Relaxed structures: Hf3CN2

A uniaxial stress strained Hf3CN2 along [0001]. Positive strain is tensile. Indices refer to the conventional cell of the ordered crystal (P-3m1). On the cubic axes of the simpler crystal in which C and N aren't told apart, [0001] is of the type <111>. The atoms and the rest of the lattice relaxed, so that the only stress is the imposed one.

Hf3CN2 (P-3m1), -2% uniaxial strain along [0001], relaxed in LDA (VASP):
{"group": "P-3m1", "cell": {"a": 3.207, "c": 7.631}, "sites": [["C", "1b", 0, 0, 0.5], ["Hf", "1a", 0, 0, 0], ["Hf", "2d", "1/3", "2/3", 0.3345], ["N", "2d", "1/3", "2/3", 0.8388]]}

Hf3CN2 (P-3m1), -1% uniaxial strain along [0001], relaxed in LDA (VASP):
{"group": "P-3m1", "cell": {"a": 3.198, "c": 7.708}, "sites": [["C", "1b", 0, 0, 0.5], ["Hf", "1a", 0, 0, 0], ["Hf", "2d", "1/3", "2/3", 0.3347], ["N", "2d", "1/3", "2/3", 0.8386]]}

Hf3CN2 (P-3m1), +1% uniaxial strain along [0001], relaxed in LDA (VASP):
{"group": "P-3m1", "cell": {"a": 3.181, "c": 7.864}, "sites": [["C", "1b", 0, 0, 0.5], ["Hf", "1a", 0, 0, 0], ["Hf", "2d", "1/3", "2/3", 0.3351], ["N", "2d", "1/3", "2/3", 0.8383]]}

Hf3CN2 (P-3m1), +2% uniaxial strain along [0001], relaxed in LDA (VASP):
{"group": "P-3m1", "cell": {"a": 3.173, "c": 7.942}, "sites": [["C", "1b", 0, 0, 0.5], ["Hf", "1a", 0, 0, 0], ["Hf", "2d", "1/3", "2/3", 0.3353], ["N", "2d", "1/3", "2/3", 0.8382]]}

Hf3CN2 (P-3m1), +2% uniaxial strain along [0001], other dimensions held, relaxed in LDA (VASP):
{"group": "P-3m1", "cell": {"a": 3.19, "c": 7.942}, "sites": [["C", "1b", 0, 0, 0.5], ["Hf", "1a", 0, 0, 0], ["Hf", "2d", "1/3", "2/3", 0.3354], ["N", "2d", "1/3", "2/3", 0.8384]]}
